Relaxed structures: NiAu

The outermost plane of Au on both faces of a (001) film of NiAu was replaced by Cu, Pd or Ag. The film has 8 atoms in its cell. They relaxed, at the in-plane lattice that an earlier step gave it.

A (001) film of NiAu, about 14 Å thick, spin-polarized, relaxed in PBEsol (our DFT code):
8
Lattice="2.8176 0 0 0 2.8176 0 0 0 24.7268" pbc="T T F"
Au 1.409 0 6.539
Ni 0 1.409 8.254
Ni 1.409 0 9.558
Au 0 1.409 11.292
Au 1.409 0 13.435
Ni 0 1.409 15.169
Ni 1.409 0 16.473
Au 0 1.409 18.188

A (001) film of NiAu, about 14 Å thick, spin-polarized, relaxed in r2SCAN (VASP) (doubtful):
8
Lattice="2.8176 0 0 0 2.8176 0 0 0 24.7268" pbc="T T F"
Au 1.409 0 6.374
Ni 0 1.409 8.134
Ni 1.409 0 9.476
Au 0 1.409 11.254
Au 1.409 0 13.473
Ni 0 1.409 15.251
Ni 1.409 0 16.593
Au 0 1.409 18.353

A (001) film of NiAu, about 14 Å thick, with Cu for the outermost Au, spin-polarized, relaxed in PBEsol (our DFT code):
8
Lattice="2.8176 0 0 0 2.8176 0 0 0 24.6337" pbc="T T F"
Cu 1.409 0 6.861
Ni 0 1.409 8.215
Ni 1.409 0 9.509
Au 0 1.409 11.245
Au 1.409 0 13.389
Ni 0 1.409 15.124
Ni 1.409 0 16.419
Cu 0 1.409 17.773

A (001) film of NiAu, about 14 Å thick, with Cu for the outermost Au, spin-polarized, relaxed in r2SCAN (VASP) (doubtful):
8
Lattice="2.8176 0 0 0 2.8176 0 0 0 24.6337" pbc="T T F"
Cu 1.409 0 6.741
Ni 0 1.409 8.117
Ni 1.409 0 9.429
Au 0 1.409 11.202
Au 1.409 0 13.431
Ni 0 1.409 15.205
Ni 1.409 0 16.517
Cu 0 1.409 17.893

A (001) film of NiAu, about 14 Å thick, with Pd for the outermost Au, spin-polarized, relaxed in PBEsol (our DFT code):
8
Lattice="2.8176 0 0 0 2.8176 0 0 0 24.6337" pbc="T T F"
Pd 1.409 0 6.626
Ni 0 1.409 8.194
Ni 1.409 0 9.496
Au 0 1.409 11.243
Au 1.409 0 13.391
Ni 0 1.409 15.138
Ni 1.409 0 16.44
Pd 0 1.409 18.008

A (001) film of NiAu, about 14 Å thick, with Pd for the outermost Au, spin-polarized, relaxed in r2SCAN (VASP):
8
Lattice="2.8176 0 0 0 2.8176 0 0 0 24.6337" pbc="T T F"
Pd 1.409 0 6.487
Ni 0 1.409 8.09
Ni 1.409 0 9.422
Au 0 1.409 11.207
Au 1.409 0 13.426
Ni 0 1.409 15.212
Ni 1.409 0 16.543
Pd 0 1.409 18.147

A (001) film of NiAu, about 14 Å thick, with Ag for the outermost Au, spin-polarized, relaxed in PBEsol (our DFT code):
8
Lattice="2.8176 0 0 0 2.8176 0 0 0 24.6337" pbc="T T F"
Ag 1.409 0 6.51
Ni 0 1.409 8.233
Ni 1.409 0 9.508
Au 0 1.409 11.246
Au 1.409 0 13.388
Ni 0 1.409 15.126
Ni 1.409 0 16.401
Ag 0 1.409 18.124

A (001) film of NiAu, about 14 Å thick, with Ag for the outermost Au, spin-polarized, relaxed in r2SCAN (VASP) (doubtful):
8
Lattice="2.8176 0 0 0 2.8176 0 0 0 24.6337" pbc="T T F"
Ag 1.409 0 6.332
Ni 0 1.409 8.109
Ni 1.409 0 9.422
Au 0 1.409 11.204
Au 1.409 0 13.43
Ni 0 1.409 15.212
Ni 1.409 0 16.525
Ag 0 1.409 18.302
